Relaxed structures: Cd5S3Se2

Shear strain was applied to Cd5S3Se2 between [001] and [100]. The strain is the decrease of the right angle between them, in hundredths of a radian. Indices refer to the conventional cell of the ordered crystal (Immm). On the cubic axes of the simpler crystal in which S and Se aren't told apart, [001] is of the type <110> and [100] is of the type <110>. Only the atoms relaxed in the strained cells.

Cd5S3Se2 (Immm), relaxed in HSE06 (VASP):
{"group": "Immm", "cell": {"a": 3.918, "b": 5.557, "c": 19.644}, "sites": [["Cd", "2a", 0, 0, 0], ["Cd", "4i", 0, 0, 0.1943], ["Cd", "4i", 0, 0, 0.4036], ["S", "2d", 0, 0.5, 0], ["S", "4j", 0, 0.5, 0.4033], ["Se", "4j", 0, 0.5, 0.1992]]}

Cd5S3Se2 (Immm), +0.75% shear strain between [001] and [100], relaxed in HSE06 (VASP):
{"group": "C2/m", "cell": {"a": 20.002, "b": 5.557, "c": 3.918, "beta": 100.87}, "sites": [["Cd", "2a", 0, 0, 0], ["Cd", "4i", 0.0964, 0.5, 0.5967], ["Cd", "4i", 0.1943, 0, 0.1943], ["S", "2b", 0, 0.5, 0], ["S", "4i", 0.0967, 0, 0.597], ["Se", "4i", 0.1992, 0.5, 0.199]]}

Cd5S3Se2 (Immm), +0.75% shear strain between [001] and [100], relaxed in PBEsol (GPAW):
{"group": "C2/m", "cell": {"a": 19.771, "b": 5.494, "c": 3.866, "beta": 100.85}, "sites": [["Cd", "2a", 0, 0, 0], ["Cd", "4i", 0.0962, 0.5, 0.5964], ["Cd", "4i", 0.1939, 0, 0.1937], ["S", "2b", 0, 0.5, 0], ["S", "4i", 0.0966, 0, 0.5967], ["Se", "4i", 0.1995, 0.5, 0.1994]]}

Cd5S3Se2 (Immm), +0.75% shear strain between [001] and [100], relaxed in r2SCAN (VASP):
{"group": "C2/m", "cell": {"a": 20.003, "b": 5.561, "c": 3.922, "beta": 100.88}, "sites": [["Cd", "2a", 0, 0, 0], ["Cd", "4i", 0.0964, 0.5, 0.5966], ["Cd", "4i", 0.1944, 0, 0.1942], ["S", "2b", 0, 0.5, 0], ["S", "4i", 0.0967, 0, 0.5969], ["Se", "4i", 0.1992, 0.5, 0.1991]]}

Cd5S3Se2 (Immm), +1.5% shear strain between [001] and [100], relaxed in HSE06 (VASP):
{"group": "C2/m", "cell": {"a": 19.973, "b": 5.557, "c": 3.918, "beta": 100.45}, "sites": [["Cd", "2a", 0, 0, 0], ["Cd", "4i", 0.0964, 0.5, 0.597], ["Cd", "4i", 0.1943, 0, 0.1941], ["S", "2b", 0, 0.5, 0], ["S", "4i", 0.0967, 0, 0.5972], ["Se", "4i", 0.1992, 0.5, 0.1989]]}

Cd5S3Se2 (Immm), +1.5% shear strain between [001] and [100], relaxed in PBEsol (GPAW):
{"group": "C2/m", "cell": {"a": 19.743, "b": 5.494, "c": 3.866, "beta": 100.43}, "sites": [["Cd", "2a", 0, 0, 0], ["Cd", "4i", 0.0962, 0.5, 0.5966], ["Cd", "4i", 0.1939, 0, 0.1936], ["S", "2b", 0, 0.5, 0], ["S", "4i", 0.0966, 0, 0.5967], ["Se", "4i", 0.1995, 0.5, 0.1993]]}

Cd5S3Se2 (Immm), +1.5% shear strain between [001] and [100], relaxed in r2SCAN (VASP):
{"group": "C2/m", "cell": {"a": 19.974, "b": 5.561, "c": 3.922, "beta": 100.46}, "sites": [["Cd", "2a", 0, 0, 0], ["Cd", "4i", 0.0964, 0.5, 0.5969], ["Cd", "4i", 0.1944, 0, 0.1941], ["S", "2b", 0, 0.5, 0], ["S", "4i", 0.0967, 0, 0.597], ["Se", "4i", 0.1992, 0.5, 0.1989]]}

Cd5S3Se2 (Immm), +2.25% shear strain between [001] and [100], relaxed in HSE06 (VASP):
{"group": "C2/m", "cell": {"a": 19.945, "b": 5.557, "c": 3.918, "beta": 100.04}, "sites": [["Cd", "2a", 0, 0, 0], ["Cd", "4i", 0.0964, 0.5, 0.5972], ["Cd", "4i", 0.1943, 0, 0.1939], ["S", "2b", 0, 0.5, 0], ["S", "4i", 0.0967, 0, 0.5975], ["Se", "4i", 0.1992, 0.5, 0.1988]]}

Cd5S3Se2 (Immm), +2.25% shear strain between [001] and [100], relaxed in PBEsol (GPAW):
{"group": "C2/m", "cell": {"a": 19.716, "b": 5.494, "c": 3.866, "beta": 100.02}, "sites": [["Cd", "2a", 0, 0, 0], ["Cd", "4i", 0.0963, 0.5, 0.5967], ["Cd", "4i", 0.1939, 0, 0.1933], ["S", "2b", 0, 0.5, 0], ["S", "4i", 0.0966, 0, 0.5968], ["Se", "4i", 0.1995, 0.5, 0.1992]]}

Cd5S3Se2 (Immm), +2.25% shear strain between [001] and [100], relaxed in r2SCAN (VASP):
{"group": "C2/m", "cell": {"a": 19.946, "b": 5.561, "c": 3.922, "beta": 100.05}, "sites": [["Cd", "2a", 0, 0, 0], ["Cd", "4i", 0.0964, 0.5, 0.5971], ["Cd", "4i", 0.1944, 0, 0.1939], ["S", "2b", 0, 0.5, 0], ["S", "4i", 0.0967, 0, 0.5972], ["Se", "4i", 0.1992, 0.5, 0.1988]]}
